Relaxed structures: Ti3Ir

In Ti3Ir, one Ir atom in 8 was replaced by Zr or Re. All runs used one cell of 32 atoms, in which the atoms and the lattice relaxed.

Ti3Ir (Pm-3n), relaxed in r2SCAN+D3(BJ)+SOC:
{"group": "Pm-3n", "cell": {"a": 4.963}, "sites": [["Ir", "2a", 0, 0, 0], ["Ti", "6d", 0, 0.25, 0.5]]}

Ti3Ir (Pm-3n), relaxed in HSE12:
{"group": "Pm-3n", "cell": {"a": 4.979}, "sites": [["Ir", "2a", 0, 0, 0], ["Ti", "6d", 0, 0.25, 0.5]]}

Zr substituting for Ir in Ti3Ir (Pm-3n), 1 in 8, relaxed in r2SCAN:
{"group": "Im-3", "cell": {"a": 10.069}, "sites": [["Ir", "6b", 0, 0, 0.5], ["Ir", "8c", 0.25, 0.25, 0.25], ["Ti", "24g", 0, 0.1289, 0.2618], ["Ti", "24g", 0, 0.3748, 0.2513], ["Zr", "2a", 0, 0, 0]]}

Zr substituting for Ir in Ti3Ir (Pm-3n), 1 in 8, relaxed in PBEsol:
{"group": "Im-3", "cell": {"a": 9.981}, "sites": [["Ir", "6b", 0, 0, 0.5], ["Ir", "8c", 0.25, 0.25, 0.25], ["Ti", "24g", 0, 0.129, 0.2604], ["Ti", "24g", 0, 0.3755, 0.2506], ["Zr", "2a", 0, 0, 0]]}

Zr substituting for Ir in Ti3Ir (Pm-3n), 1 in 8, relaxed in r2SCAN+D3(BJ)+SOC:
{"group": "Im-3", "cell": {"a": 10.0}, "sites": [["Ir", "6b", 0, 0, 0.5], ["Ir", "8c", 0.25, 0.25, 0.25], ["Ti", "24g", 0, 0.129, 0.2609], ["Ti", "24g", 0, 0.3749, 0.2511], ["Zr", "2a", 0, 0, 0]]}

Zr substituting for Ir in Ti3Ir (Pm-3n), 1 in 8, relaxed in HSE06:
{"group": "Im-3", "cell": {"a": 10.053}, "sites": [["Ir", "6b", 0, 0, 0.5], ["Ir", "8c", 0.25, 0.25, 0.25], ["Ti", "24g", 0, 0.1286, 0.2639], ["Ti", "24g", 0, 0.3739, 0.2526], ["Zr", "2a", 0, 0, 0]]}

Re substituting for Ir in Ti3Ir (Pm-3n), 1 in 8, relaxed in r2SCAN:
{"group": "Im-3", "cell": {"a": 10.0}, "sites": [["Ir", "6b", 0, 0, 0.5], ["Ir", "8c", 0.25, 0.25, 0.25], ["Re", "2a", 0, 0, 0], ["Ti", "24g", 0, 0.1267, 0.2499], ["Ti", "24g", 0, 0.3757, 0.2505]]}

Re substituting for Ir in Ti3Ir (Pm-3n), 1 in 8, relaxed in PBEsol:
{"group": "Im-3", "cell": {"a": 9.921}, "sites": [["Ir", "6b", 0, 0, 0.5], ["Ir", "8c", 0.25, 0.25, 0.25], ["Re", "2a", 0, 0, 0], ["Ti", "24g", 0, 0.1267, 0.2499], ["Ti", "24g", 0, 0.376, 0.25]]}

Re substituting for Ir in Ti3Ir (Pm-3n), 1 in 8, relaxed in r2SCAN+D3(BJ)+SOC:
{"group": "Im-3", "cell": {"a": 9.935}, "sites": [["Ir", "6b", 0, 0, 0.5], ["Ir", "8c", 0.25, 0.25, 0.25], ["Re", "2a", 0, 0, 0], ["Ti", "24g", 0, 0.1267, 0.25], ["Ti", "24g", 0, 0.3757, 0.2503]]}

Re substituting for Ir in Ti3Ir (Pm-3n), 1 in 8, relaxed in HSE06:
{"group": "Im-3", "cell": {"a": 9.975}, "sites": [["Ir", "6b", 0, 0, 0.5], ["Ir", "8c", 0.25, 0.25, 0.25], ["Re", "2a", 0, 0, 0], ["Ti", "24g", 0, 0.1268, 0.25], ["Ti", "24g", 0, 0.3753, 0.2515]]}

Re substituting for Ir in Ti3Ir (Pm-3n), 1 in 8, relaxed in HSE12:
{"group": "Im-3", "cell": {"a": 9.964}, "sites": [["Ir", "6b", 0, 0, 0.5], ["Ir", "8c", 0.25, 0.25, 0.25], ["Re", "2a", 0, 0, 0], ["Ti", "24g", 0, 0.1271, 0.25], ["Ti", "24g", 0, 0.3748, 0.2519]]}
